Relaxed structures: NdOBr

In NdOBr, every Nd atom was replaced by Pr, Gd or Lu. Each began in the structure of NdOBr, and the atoms and the lattice relaxed within its symmetry.

NdOBr (P4/nmm), spin-polarized, not the ground state, relaxed in PBEsol (VASP):
{"group": "P4/nmm", "origin": 2, "cell": {"a": 3.976, "c": 7.415}, "sites": [["Br", "2c", 0.25, 0.25, 0.3565], ["Nd", "2c", 0.25, 0.25, 0.8439], ["O", "2a", 0.25, 0.75, 0]]}

PrOBr (P4/nmm), spin-polarized, relaxed in PBEsol (VASP):
{"group": "P4/nmm", "origin": 2, "cell": {"a": 3.932, "c": 8.003}, "sites": [["Br", "2c", 0.25, 0.25, 0.3455], ["O", "2a", 0.25, 0.75, 0], ["Pr", "2c", 0.25, 0.25, 0.8506]]}

GdOBr (P4/nmm), spin-polarized, unstable to distortion according to a learned potential, relaxed in PBEsol (VASP):
{"group": "P4/nmm", "origin": 2, "cell": {"a": 3.854, "c": 8.243}, "sites": [["Br", "2c", 0.25, 0.25, 0.3347], ["Gd", "2c", 0.25, 0.25, 0.8589], ["O", "2a", 0.25, 0.75, 0]]}

LuOBr (P4/nmm), relaxed in PBEsol (VASP):
{"group": "P4/nmm", "origin": 2, "cell": {"a": 3.704, "c": 8.503}, "sites": [["Br", "2c", 0.25, 0.25, 0.3207], ["Lu", "2c", 0.25, 0.25, 0.872], ["O", "2a", 0.25, 0.75, 0]]}

LuOBr (P4/nmm), held on the lattice of NdOBr, relaxed in PBEsol (VASP):
{"group": "P4/nmm", "origin": 2, "cell": {"a": 3.976, "c": 7.414}, "sites": [["Br", "2c", 0.25, 0.25, 0.3415], ["Lu", "2c", 0.25, 0.25, 0.8704], ["O", "2a", 0.25, 0.75, 0]]}
